Computed properties of Ta2AgAl5 (P4/mmm)

Ta2AgAl5 was built from Mo2AgAl5 (P4/mmm; itself made from Mo2CuAl5 by substitution) by replacing Mo by Ta.

We optimised the atoms and lattice with plane-wave PBE in VASP, keeping the symmetry. For comparison we relaxed it with the machine-learned potential PET-OMat-S and r2SCAN (VASP).

Computing times, on virtual CPUs of a shared server
Method | k-points | One run
PBE (VASP) | 9×9×4 | 66 s on 1 CPU
r2SCAN (VASP) | 9×9×4 | 2.1 min on 1 CPU
PET-OMat-S | n/a | under 1 s on 1 CPU
One run is the wall time to compute the 8-atom cell from scratch, at fixed geometry with those k-points, plus any analysis of its bands, orbitals and charges, which differs between methods.

The density of states is a broadened average over interpolated bands, and can be 20% or more from the value at the Fermi level itself.

data_Ta2AgAl5
_symmetry_space_group_name_H-M 'P4/mmm'
_symmetry_Int_Tables_number 123
_cell_length_a 3.92
_cell_length_b 3.92
_cell_length_c 8.633
_cell_angle_alpha 90
_cell_angle_beta 90
_cell_angle_gamma 90
loop_
_atom_site_label
_atom_site_fract_x
_atom_site_fract_y
_atom_site_fract_z
Al1 0 0.5 0.2536
Al2 0.5 0.5 0
Ta1 0 0 0
Ta2 0.5 0.5 0.5
Ag1 0 0 0.5

Property | PBE | PET-OMat-S | r2SCAN
Formation energy (eV/atom) | −0.096 | −0.102 | n/a
Volume per atom (Å³) | 16.58 | 16.56 | 16.24
Bulk modulus (GPa) | 128 | 123 | n/a
Density of states at E_F (states/eV per atom) | 0.58 | n/a | 0.54
Shear modulus (GPa) | 70 | 70 | n/a
Debye temperature from elasticity (K) | 395 | 395 | n/a
Highest phonon at Γ (cm⁻¹) | 308 | 310 | 326

It has no band gap in PBE, and the states at the Fermi level are mainly Ta d.

At 0 K, PBE finds no imaginary vibration at the zone centre, though PET-OMat-S finds a vibration that is very soft or unstable.